La6InSn2 (P-62m)

The starting structure is a calculated one from the Alexandria database (agm003501239).

Our DFT code relaxed the cell in r2SCAN, with our DFT code's soft PAW datasets, plane waves to 500 eV, Gaussian smearing of 0.1 eV. A copy was also relaxed with the hybrid HSE06 (our DFT code) and PBEsol (our DFT code).

Computing times, on virtual CPUs of a shared AMD EPYC server
Method | k-points | One run
r2SCAN (our DFT code) | 4×4×7 | 64 s on 1 CPU
r2SCAN (VASP) | 4×4×7 | not given
PBEsol (our DFT code) | 4×4×7 | 51 s on 1 CPU
r2SCAN+SOC (our DFT code) | 4×4×7 | 94 s on 2 CPUs
HSE06 (our DFT code) | 4×4×7 | 63 s on 6 CPUs
One run is the wall time to compute the 9-atom cell from scratch, at fixed geometry with those k-points, plus any analysis of its bands, orbitals and charges, which differs between methods.

HSE06 tends to make a metal's bands too wide and its moments too large, so a GGA is often nearer to measurement. The density of states is a broadened average over interpolated bands, and can be 20% or more from the value at the Fermi level itself.

The crystal is hexagonal (P-62m). Its primitive cell in POSCAR format:
La6InSn2
1.0
8.7582 0 0
-4.3791 7.5849 0
0 0 4.6008
In Sn La
1 2 6
Direct
0 0 0
0.3333 0.6667 0.5
0.6667 0.3333 0.5
0.4186 0 0
0.5814 0.5814 0
0 0.4186 0
0.7292 0 0.5
0.2708 0.2708 0.5
0 0.7292 0.5

At 0 K, the machine-learned potential PET-OMat-S finds no imaginary vibration in a supercell of 72 atoms.

Formation energy (eV/atom): r2SCAN gives −0.628, HSE06 gives −0.630, PBEsol gives −0.536
Volume per atom (Å³): r2SCAN gives 33.96, HSE06 gives 33.94, PBEsol gives 31.98
Bulk modulus (GPa): PBEsol gives 48
Density of states at E_F (states/eV per atom): r2SCAN gives 1.23, HSE06 gives 0.92, PBEsol gives 1.27
Shear modulus (GPa): PBEsol gives 14
Debye temperature from elasticity (K): PBEsol gives 152

It has no band gap in r2SCAN, and the states at the Fermi level are mainly La d. It has none in HSE06 either. PBEsol+D3(BJ) in the program GPAW has no result, as it didn't converge within the allowed steps.